Relaxed structures: CoCuAl2

In CoCuAl2, every Co atom was replaced by Ru, Rh or Ir. Each began in the structure of CoCuAl2, and the atoms and the lattice relaxed within its symmetry.

IrCuAl2 (P4/mmm), held on the lattice of CoCuAl2, relaxed in PBE (GPAW):
{"group": "P4/mmm", "cell": {"a": 2.896, "c": 5.984}, "sites": [["Al", "2h", 0.5, 0.5, 0.2564], ["Cu", "1b", 0, 0, 0.5], ["Ir", "1a", 0, 0, 0]]}
